Relaxed structures: Ta3Nb4CN6

The amount of As in Ta3Nb4CN6 was varied, by putting it in place of one N atom (site 1 of 6) in cells of 56 and 14 atoms. In each cell the atoms and the lattice relaxed.

Ta3Nb4CN6 (P3m1), relaxed in PBEsol (our DFT code):
{"group": "P3m1", "cell": {"a": 2.943, "c": 20.019}, "sites": [["C", "1b", "1/3", "2/3", 0.2858], ["N", "1b", "1/3", "2/3", 0.0001], ["N", "1b", "1/3", "2/3", 0.1407], ["N", "1b", "1/3", "2/3", 0.4303], ["N", "1b", "1/3", "2/3", 0.5723], ["N", "1b", "1/3", "2/3", 0.7144], ["N", "1b", "1/3", "2/3", 0.8566], ["Nb", "1c", "2/3", "1/3", 0.215], ["Nb", "1c", "2/3", "1/3", 0.3566], ["Nb", "1c", "2/3", "1/3", 0.4998], ["Nb", "1c", "2/3", "1/3", 0.9286], ["Ta", "1c", "2/3", "1/3", 0.0715], ["Ta", "1c", "2/3", "1/3", 0.6426], ["Ta", "1c", "2/3", "1/3", 0.7858]]}

Ta3Nb4CN6 (P3m1), relaxed in GAM (VASP):
{"group": "P3m1", "cell": {"a": 2.958, "c": 20.251}, "sites": [["C", "1b", "1/3", "2/3", 0.2858], ["N", "1b", "1/3", "2/3", 0.0005], ["N", "1b", "1/3", "2/3", 0.141], ["N", "1b", "1/3", "2/3", 0.4299], ["N", "1b", "1/3", "2/3", 0.5721], ["N", "1b", "1/3", "2/3", 0.7143], ["N", "1b", "1/3", "2/3", 0.8565], ["Nb", "1c", "2/3", "1/3", 0.2159], ["Nb", "1c", "2/3", "1/3", 0.3558], ["Nb", "1c", "2/3", "1/3", 0.4994], ["Nb", "1c", "2/3", "1/3", 0.9288], ["Ta", "1c", "2/3", "1/3", 0.0719], ["Ta", "1c", "2/3", "1/3", 0.6425], ["Ta", "1c", "2/3", "1/3", 0.7857]]}

Ta3Nb4CN6 (P3m1), relaxed in HSE12s (our DFT code):
{"group": "P3m1", "cell": {"a": 2.94, "c": 19.98}, "sites": [["C", "1b", "1/3", "2/3", 0.2859], ["N", "1b", "1/3", "2/3", 0.0002], ["N", "1b", "1/3", "2/3", 0.1413], ["N", "1b", "1/3", "2/3", 0.4299], ["N", "1b", "1/3", "2/3", 0.5717], ["N", "1b", "1/3", "2/3", 0.7142], ["N", "1b", "1/3", "2/3", 0.8569], ["Nb", "1c", "2/3", "1/3", 0.2155], ["Nb", "1c", "2/3", "1/3", 0.3563], ["Nb", "1c", "2/3", "1/3", 0.4995], ["Nb", "1c", "2/3", "1/3", 0.9288], ["Ta", "1c", "2/3", "1/3", 0.0717], ["Ta", "1c", "2/3", "1/3", 0.6424], ["Ta", "1c", "2/3", "1/3", 0.7858]]}

Ta3Nb4CN6 (P3m1), relaxed in HSE06 (our DFT code):
{"group": "P3m1", "cell": {"a": 2.946, "c": 20.03}, "sites": [["C", "1b", "1/3", "2/3", 0.2859], ["N", "1b", "1/3", "2/3", 0.0002], ["N", "1b", "1/3", "2/3", 0.1413], ["N", "1b", "1/3", "2/3", 0.4299], ["N", "1b", "1/3", "2/3", 0.5717], ["N", "1b", "1/3", "2/3", 0.7142], ["N", "1b", "1/3", "2/3", 0.8569], ["Nb", "1c", "2/3", "1/3", 0.2155], ["Nb", "1c", "2/3", "1/3", 0.3563], ["Nb", "1c", "2/3", "1/3", 0.4995], ["Nb", "1c", "2/3", "1/3", 0.9288], ["Ta", "1c", "2/3", "1/3", 0.0717], ["Ta", "1c", "2/3", "1/3", 0.6424], ["Ta", "1c", "2/3", "1/3", 0.7858]]}

As substituting for N (site 1 of 6) in Ta3Nb4CN6 (P3m1), 4.17% As, relaxed in r2SCAN (our DFT code):
{"group": "P3m1", "cell": {"a": 5.962, "c": 20.297}, "sites": [["As", "1a", 0, 0, 0.9993], ["C", "1a", 0, 0, 0.2882], ["C", "3d", 0.5003, 0.0007, 0.288], ["N", "1a", 0, 0, 0.1453], ["N", "1a", 0, 0, 0.4313], ["N", "1a", 0, 0, 0.5718], ["N", "1a", 0, 0, 0.712], ["N", "1a", 0, 0, 0.8515], ["N", "3d", 0, 0.5, 0.4312], ["N", "3d", 0.0033, 0.5017, 0.0005], ["N", "3d", 0.5, 0.0001, 0.5718], ["N", "3d", 0.5004, 0.0007, 0.7121], ["N", "3d", 0.5016, 0.0031, 0.8523], ["N", "3d", 0.5023, 0.0046, 0.144], ["Nb", "1c", "2/3", "1/3", 0.2176], ["Nb", "1c", "2/3", "1/3", 0.3577], ["Nb", "1c", "2/3", "1/3", 0.4998], ["Nb", "1c", "2/3", "1/3", 0.928], ["Nb", "3d", 0.1658, 0.3317, 0.2183], ["Nb", "3d", 0.1667, 0.3334, 0.4999], ["Nb", "3d", 0.1668, 0.3336, 0.3579], ["Nb", "3d", 0.1754, 0.3508, 0.9235], ["Ta", "1c", "2/3", "1/3", 0.0722], ["Ta", "1c", "2/3", "1/3", 0.6413], ["Ta", "1c", "2/3", "1/3", 0.7832], ["Ta", "3d", 0.1661, 0.3321, 0.7827], ["Ta", "3d", 0.1667, 0.3334, 0.6412], ["Ta", "3d", 0.1745, 0.3491, 0.0768]]}

As substituting for N (site 1 of 6) in Ta3Nb4CN6 (P3m1), 4.17% As, relaxed in PBEsol (our DFT code):
{"group": "P3m1", "cell": {"a": 5.926, "c": 20.186}, "sites": [["As", "1a", 0, 0, 0.9992], ["C", "1a", 0, 0, 0.2882], ["C", "3d", 0.5003, 0.0006, 0.2881], ["N", "1a", 0, 0, 0.1453], ["N", "1a", 0, 0, 0.4312], ["N", "1a", 0, 0, 0.5715], ["N", "1a", 0, 0, 0.712], ["N", "1a", 0, 0, 0.852], ["N", "3d", 0, 0.5, 0.4311], ["N", "3d", 0.0032, 0.5016, 0.0003], ["N", "3d", 0.5, 0.0001, 0.5715], ["N", "3d", 0.5004, 0.0007, 0.712], ["N", "3d", 0.5018, 0.0037, 0.8524], ["N", "3d", 0.5024, 0.0049, 0.1446], ["Nb", "1c", "2/3", "1/3", 0.2175], ["Nb", "1c", "2/3", "1/3", 0.3581], ["Nb", "1c", "2/3", "1/3", 0.4998], ["Nb", "1c", "2/3", "1/3", 0.928], ["Nb", "3d", 0.166, 0.3319, 0.2182], ["Nb", "3d", 0.1667, 0.3333, 0.4998], ["Nb", "3d", 0.1668, 0.3336, 0.3582], ["Nb", "3d", 0.1756, 0.3511, 0.9233], ["Ta", "1c", "2/3", "1/3", 0.0723], ["Ta", "1c", "2/3", "1/3", 0.6411], ["Ta", "1c", "2/3", "1/3", 0.7832], ["Ta", "3d", 0.1661, 0.3322, 0.7827], ["Ta", "3d", 0.1667, 0.3334, 0.6411], ["Ta", "3d", 0.1745, 0.3491, 0.0769]]}

As substituting for N (site 1 of 6) in Ta3Nb4CN6 (P3m1), 4.17% As, relaxed in GAM (VASP):
{"group": "P3m1", "cell": {"a": 5.954, "c": 20.427}, "sites": [["As", "1a", 0, 0, 0.9995], ["C", "1a", 0, 0, 0.2883], ["C", "3d", 0.5003, 0.0006, 0.2881], ["N", "1a", 0, 0, 0.1457], ["N", "1a", 0, 0, 0.4308], ["N", "1a", 0, 0, 0.5713], ["N", "1a", 0, 0, 0.7118], ["N", "1a", 0, 0, 0.8521], ["N", "3d", 0, 0.5, 0.4308], ["N", "3d", 0.0026, 0.5013, 0.0007], ["N", "3d", 0.5, 0, 0.5713], ["N", "3d", 0.5003, 0.0006, 0.7119], ["N", "3d", 0.5016, 0.0032, 0.8523], ["N", "3d", 0.5023, 0.0045, 0.1448], ["Nb", "1c", "2/3", "1/3", 0.2184], ["Nb", "1c", "2/3", "1/3", 0.3572], ["Nb", "1c", "2/3", "1/3", 0.4994], ["Nb", "1c", "2/3", "1/3", 0.9285], ["Nb", "3d", 0.1659, 0.3317, 0.2191], ["Nb", "3d", 0.1667, 0.3334, 0.4994], ["Nb", "3d", 0.1668, 0.3336, 0.3574], ["Nb", "3d", 0.1747, 0.3493, 0.9235], ["Ta", "1c", "2/3", "1/3", 0.0723], ["Ta", "1c", "2/3", "1/3", 0.6409], ["Ta", "1c", "2/3", "1/3", 0.7831], ["Ta", "3d", 0.1661, 0.3321, 0.7826], ["Ta", "3d", 0.1667, 0.3335, 0.6409], ["Ta", "3d", 0.1738, 0.3475, 0.0773]]}

As substituting for N (site 1 of 6) in Ta3Nb4CN6 (P3m1), 4.17% As, relaxed in HSE06 (our DFT code):
{"group": "P3m1", "cell": {"a": 5.934, "c": 20.194}, "sites": [["As", "1a", 0, 0, 0.9993], ["C", "1a", 0, 0, 0.2883], ["C", "3d", 0.5004, 0.0007, 0.2881], ["N", "1a", 0, 0, 0.1458], ["N", "1a", 0, 0, 0.4309], ["N", "1a", 0, 0, 0.5712], ["N", "1a", 0, 0, 0.712], ["N", "1a", 0, 0, 0.8521], ["N", "3d", 0.0001, 0.5, 0.4309], ["N", "3d", 0.0036, 0.5018, 0.0003], ["N", "3d", 0.5, 0, 0.5712], ["N", "3d", 0.5003, 0.0007, 0.7121], ["N", "3d", 0.5015, 0.0031, 0.8529], ["N", "3d", 0.5023, 0.0045, 0.1446], ["Nb", "1c", "2/3", "1/3", 0.2178], ["Nb", "1c", "2/3", "1/3", 0.3576], ["Nb", "1c", "2/3", "1/3", 0.4995], ["Nb", "1c", "2/3", "1/3", 0.9281], ["Nb", "3d", 0.1658, 0.3317, 0.2186], ["Nb", "3d", 0.1667, 0.3334, 0.4995], ["Nb", "3d", 0.1668, 0.3336, 0.3578], ["Nb", "3d", 0.1754, 0.3508, 0.9237], ["Ta", "1c", "2/3", "1/3", 0.0724], ["Ta", "1c", "2/3", "1/3", 0.641], ["Ta", "1c", "2/3", "1/3", 0.7834], ["Ta", "3d", 0.1661, 0.3322, 0.7828], ["Ta", "3d", 0.1667, 0.3334, 0.641], ["Ta", "3d", 0.1744, 0.3488, 0.077]]}

As substituting for N (site 1 of 6) in Ta3Nb4CN6 (P3m1), 16.7% As, relaxed in r2SCAN (our DFT code):
14
Lattice="3.0071 0 0 -1.5035 2.6042 0 0 0 20.9894" pbc="T T T"
Ta 1.504 0.868 1.907
N 0 1.736 3.299
Nb 1.504 0.868 4.792
C 0 1.736 6.205
Nb 1.504 0.868 7.621
N 0 1.736 9.106
Nb 1.504 0.868 10.495
N 0 1.736 11.952
Ta 1.504 0.868 13.357
N 0 1.736 14.791
Ta 1.504 0.868 16.225
N 0 1.736 17.603
Nb 1.504 0.868 19.097
As 0 1.736 20.97

As substituting for N (site 1 of 6) in Ta3Nb4CN6 (P3m1), 16.7% As, relaxed in PBEsol (our DFT code):
14
Lattice="2.9872 0 0 -1.4936 2.587 0 0 0 20.8923" pbc="T T T"
Ta 1.494 0.862 1.908
N 0 1.725 3.303
Nb 1.494 0.862 4.772
C 0 1.725 6.182
Nb 1.494 0.862 7.594
N 0 1.725 9.063
Nb 1.494 0.862 10.444
N 0 1.725 11.887
Ta 1.494 0.862 13.29
N 0 1.725 14.717
Ta 1.494 0.862 16.144
N 0 1.725 17.519
Nb 1.494 0.862 18.998
As 0 1.725 20.873

As substituting for N (site 1 of 6) in Ta3Nb4CN6 (P3m1), 16.7% As, relaxed in GAM (VASP):
14
Lattice="2.9948 0 0 -1.4974 2.5936 0 0 0 21.1365" pbc="T T T"
Ta 1.497 0.865 1.922
N 0 1.729 3.342
Nb 1.497 0.865 4.839
C 0 1.729 6.249
Nb 1.497 0.865 7.662
N 0 1.729 9.159
Nb 1.497 0.865 10.558
N 0 1.729 12.024
Ta 1.497 0.865 13.444
N 0 1.729 14.892
Ta 1.497 0.865 16.339
N 0 1.729 17.726
Nb 1.497 0.865 19.243
As 0 1.729 21.125

As substituting for N (site 1 of 6) in Ta3Nb4CN6 (P3m1), 16.7% As, relaxed in HSE12s (our DFT code):
14
Lattice="2.9869 0 0 -1.4934 2.5867 0 0 0 20.841" pbc="T T T"
Ta 1.493 0.862 1.899
N 0 1.724 3.291
Nb 1.493 0.862 4.766
C 0 1.724 6.165
Nb 1.493 0.862 7.567
N 0 1.724 9.034
Nb 1.493 0.862 10.413
N 0 1.724 11.851
Ta 1.493 0.862 13.256
N 0 1.724 14.684
Ta 1.493 0.862 16.111
N 0 1.724 17.49
Nb 1.493 0.862 18.962
As 0 1.724 20.819

As substituting for N (site 1 of 6) in Ta3Nb4CN6 (P3m1), 16.7% As, relaxed in HSE06 (our DFT code):
14
Lattice="2.9923 0 0 -1.4962 2.5914 0 0 0 20.8877" pbc="T T T"
Ta 1.496 0.864 1.902
N 0 1.728 3.298
Nb 1.496 0.864 4.776
C 0 1.728 6.178
Nb 1.496 0.864 7.582
N 0 1.728 9.053
Nb 1.496 0.864 10.437
N 0 1.728 11.879
Ta 1.496 0.864 13.286
N 0 1.728 14.718
Ta 1.496 0.864 16.148
N 0 1.728 17.53
Nb 1.496 0.864 19.006
As 0 1.728 20.866
